Relaxed structures: MgNi

In MgNi, every Mg atom was replaced by Li, Zn or Cd. Each began in the structure of MgNi, and the atoms and the lattice relaxed within its symmetry.

MgNi (R-3m), relaxed in r2SCAN (our DFT code):
{"group": "R-3m", "cell": {"a": 4.963, "c": 12.065}, "sites": [["Mg", "3a", 0, 0, 0], ["Mg", "6c", 0, 0, 0.3811], ["Ni", "9d", 0, 0.5, 0.5]]}

MgNi (R-3m), relaxed in PBEsol (our DFT code):
{"group": "R-3m", "cell": {"a": 4.95, "c": 12.049}, "sites": [["Mg", "3a", 0, 0, 0], ["Mg", "6c", 0, 0, 0.3813], ["Ni", "9d", 0, 0.5, 0.5]]}

MgNi (R-3m), relaxed in optB86b-vdW (VASP):
{"group": "R-3m", "cell": {"a": 4.989, "c": 12.04}, "sites": [["Mg", "3a", 0, 0, 0], ["Mg", "6c", 0, 0, 0.3806], ["Ni", "9d", 0, 0.5, 0.5]]}

MgNi (R-3m), relaxed in MS0 (VASP):
{"group": "R-3m", "cell": {"a": 4.957, "c": 12.009}, "sites": [["Mg", "3a", 0, 0, 0], ["Mg", "6c", 0, 0, 0.3811], ["Ni", "9d", 0, 0.5, 0.5]]}

MgNi (R-3m), relaxed in vdW-DF-C09 (SIESTA):
{"group": "R-3m", "cell": {"a": 4.965, "c": 11.997}, "sites": [["Mg", "3a", 0, 0, 0], ["Mg", "6c", 0, 0, 0.3803], ["Ni", "9d", 0, 0.5, 0.5]]}

LiNi (R-3m), relaxed in r2SCAN (our DFT code):
{"group": "R-3m", "cell": {"a": 4.643, "c": 12.078}, "sites": [["Li", "3a", 0, 0, 0], ["Li", "6c", 0, 0, 0.3824], ["Ni", "9d", 0, 0.5, 0.5]]}

LiNi (R-3m), relaxed in PBEsol (our DFT code):
{"group": "R-3m", "cell": {"a": 4.639, "c": 11.957}, "sites": [["Li", "3a", 0, 0, 0], ["Li", "6c", 0, 0, 0.3817], ["Ni", "9d", 0, 0.5, 0.5]]}

LiNi (R-3m), relaxed in optB86b-vdW (VASP):
{"group": "R-3m", "cell": {"a": 4.686, "c": 11.995}, "sites": [["Li", "3a", 0, 0, 0], ["Li", "6c", 0, 0, 0.3813], ["Ni", "9d", 0, 0.5, 0.5]]}

LiNi (R-3m), relaxed in MS0 (VASP):
{"group": "R-3m", "cell": {"a": 4.624, "c": 11.881}, "sites": [["Li", "3a", 0, 0, 0], ["Li", "6c", 0, 0, 0.3816], ["Ni", "9d", 0, 0.5, 0.5]]}

LiNi (R-3m), relaxed in vdW-DF-C09 (SIESTA):
{"group": "R-3m", "cell": {"a": 4.652, "c": 11.827}, "sites": [["Li", "3a", 0, 0, 0], ["Li", "6c", 0, 0, 0.3801], ["Ni", "9d", 0, 0.5, 0.5]]}

ZnNi (R-3m), unstable to distortion according to a learned potential, relaxed in r2SCAN (our DFT code):
{"group": "R-3m", "cell": {"a": 4.816, "c": 11.089}, "sites": [["Ni", "9d", 0, 0.5, 0.5], ["Zn", "3a", 0, 0, 0], ["Zn", "6c", 0, 0, 0.3781]]}

ZnNi (R-3m), unstable to distortion according to a learned potential, relaxed in PBEsol (our DFT code):
{"group": "R-3m", "cell": {"a": 4.8, "c": 11.076}, "sites": [["Ni", "9d", 0, 0.5, 0.5], ["Zn", "3a", 0, 0, 0], ["Zn", "6c", 0, 0, 0.3781]]}

ZnNi (R-3m), unstable to distortion according to a learned potential, relaxed in optB86b-vdW (VASP):
{"group": "R-3m", "cell": {"a": 4.851, "c": 11.157}, "sites": [["Ni", "9d", 0, 0.5, 0.5], ["Zn", "3a", 0, 0, 0], ["Zn", "6c", 0, 0, 0.3779]]}

ZnNi (R-3m), unstable to distortion according to a learned potential, relaxed in MS0 (VASP):
{"group": "R-3m", "cell": {"a": 4.797, "c": 11.023}, "sites": [["Ni", "9d", 0, 0.5, 0.5], ["Zn", "3a", 0, 0, 0], ["Zn", "6c", 0, 0, 0.3783]]}

ZnNi (R-3m), unstable to distortion according to a learned potential, relaxed in vdW-DF-C09 (SIESTA):
{"group": "R-3m", "cell": {"a": 4.772, "c": 11.131}, "sites": [["Ni", "9d", 0, 0.5, 0.5], ["Zn", "3a", 0, 0, 0], ["Zn", "6c", 0, 0, 0.3774]]}

CdNi (R-3m), relaxed in r2SCAN (our DFT code):
{"group": "R-3m", "cell": {"a": 4.989, "c": 12.667}, "sites": [["Cd", "3a", 0, 0, 0], ["Cd", "6c", 0, 0, 0.3842], ["Ni", "9d", 0, 0.5, 0.5]]}

CdNi (R-3m), relaxed in PBEsol (our DFT code):
{"group": "R-3m", "cell": {"a": 4.959, "c": 12.579}, "sites": [["Cd", "3a", 0, 0, 0], ["Cd", "6c", 0, 0, 0.3837], ["Ni", "9d", 0, 0.5, 0.5]]}

CdNi (R-3m), relaxed in optB86b-vdW (VASP):
{"group": "R-3m", "cell": {"a": 5.009, "c": 12.728}, "sites": [["Cd", "3a", 0, 0, 0], ["Cd", "6c", 0, 0, 0.3838], ["Ni", "9d", 0, 0.5, 0.5]]}

CdNi (R-3m), relaxed in MS0 (VASP):
{"group": "R-3m", "cell": {"a": 4.942, "c": 12.815}, "sites": [["Cd", "3a", 0, 0, 0], ["Cd", "6c", 0, 0, 0.3859], ["Ni", "9d", 0, 0.5, 0.5]]}

CdNi (R-3m), relaxed in vdW-DF-C09 (SIESTA):
{"group": "R-3m", "cell": {"a": 4.976, "c": 12.564}, "sites": [["Cd", "3a", 0, 0, 0], ["Cd", "6c", 0, 0, 0.3824], ["Ni", "9d", 0, 0.5, 0.5]]}

LiNi (R-3m), held on the lattice of MgNi, spin-polarized, relaxed in r2SCAN (our DFT code):
{"group": "R-3m", "cell": {"a": 4.963, "c": 12.064}, "sites": [["Li", "3a", 0, 0, 0], ["Li", "6c", 0, 0, 0.3833], ["Ni", "9d", 0, 0.5, 0.5]]}

LiNi (R-3m), held on the lattice of MgNi, spin-polarized, relaxed in PBEsol (our DFT code):
{"group": "R-3m", "cell": {"a": 4.95, "c": 12.049}, "sites": [["Li", "3a", 0, 0, 0], ["Li", "6c", 0, 0, 0.3817], ["Ni", "9d", 0, 0.5, 0.5]]}

LiNi (R-3m), held on the lattice of MgNi, spin-polarized, relaxed in optB86b-vdW (VASP):
{"group": "R-3m", "cell": {"a": 4.989, "c": 12.04}, "sites": [["Li", "3a", 0, 0, 0], ["Li", "6c", 0, 0, 0.3809], ["Ni", "9d", 0, 0.5, 0.5]]}

LiNi (R-3m), held on the lattice of MgNi, spin-polarized, relaxed in MS0 (VASP):
{"group": "R-3m", "cell": {"a": 4.957, "c": 12.009}, "sites": [["Li", "3a", 0, 0, 0], ["Li", "6c", 0, 0, 0.3838], ["Ni", "9d", 0, 0.5, 0.5]]}

LiNi (R-3m), held on the lattice of MgNi, spin-polarized, relaxed in vdW-DF-C09 (SIESTA):
{"group": "R-3m", "cell": {"a": 4.965, "c": 11.995}, "sites": [["Li", "3a", 0, 0, 0], ["Li", "6c", 0, 0, 0.3799], ["Ni", "9d", 0, 0.5, 0.5]]}
